Computed properties of Mn7FeB8 (Cm)

This crystal was modelled from MnB (Pnma) by replacing 12.5% of the Mn by Fe in an ordered pattern.

How was it computed?
PBEsol: plane-wave DFT (VASP), gave the structure
PET-OMat-S: machine-learned potential, relaxed for itself

Computing times, on virtual CPUs of a shared Intel Xeon server
Method | k-points | One run
PBEsol (VASP) | 6×6×6 | not given
r2SCAN (VASP) | 6×6×6 | not given
PET-OMat-S | n/a | under 1 s on 1 CPU
PBEsol+DMFT (w2dynamics) | 8×8×6 | 22 min on 16 CPUs
One run is the wall time to compute the 16-atom cell from scratch, at fixed geometry with those k-points, plus any analysis of its bands, orbitals and charges, which differs between methods. DMFT's k-points and times are for primitive cells, which can have fewer atoms, and one run covers its bands and all the iterations of its loop.

The formation energy's elemental references include antiferromagnetic fcc Mn. Bulk Mn7FeB8 was computed with parallel spins. At its relaxed geometry under PBEsol, one antiparallel start ends about 160 meV per magnetic atom higher, and no other order was tried.

What does the calculation predict?
Formation energy (eV/atom): PBEsol gives −0.546, PET-OMat-S gives −0.507
Spin moment per atom (μB): PBEsol gives 0.88
Volume per atom (Å³): PBEsol gives 8.06, PET-OMat-S gives 8.33
Bulk modulus (GPa): PET-OMat-S gives 240

It has no band gap in PBEsol, and the states at the Fermi level are mainly Mn d. Dynamical mean-field theory (PBEsol+DMFT in w2dynamics; U = 6.6 eV and J = 0.82 eV on Fe d; U = 6 eV and J = 0.76 eV on Mn d) describes the paramagnet at 600 K. Such results depend on U and J. The paramagnet is a metal whose carriers scatter off the localised d electrons of Mn, so no mass enhancement is given. It has unscreened d moments of up to 1.2 μB.

What is known of its stability?
At 0 K, PET-OMat-S finds no imaginary vibration at the zone centre. Its PBEsol energy of mixing from MnB and FeB in the Pnma structure is −3 meV/atom.

Where are the atoms?
The crystal is monoclinic (Cm). Its primitive cell in POSCAR format:
Mn7FeB8
1.0
-0.0002 2.9614 4.0638
-0.0002 -2.9614 4.0638
5.3566 0 -0.0003
B Fe Mn
8 1 7
Direct
0.4342 0.1842 0.0348
0.9329 0.6829 0.0345
0.5668 0.8162 0.966
0.0662 0.3168 0.966
0.4338 0.6836 0.4658
0.9336 0.1838 0.4658
0.5666 0.3166 0.5338
0.0663 0.8163 0.5342
0.186 0.936 0.175
0.6868 0.4368 0.1762
0.8128 0.0636 0.8238
0.3136 0.5628 0.8238
0.6862 0.9373 0.3246
0.1873 0.4362 0.3246
0.3138 0.0638 0.6756
0.8132 0.5632 0.6756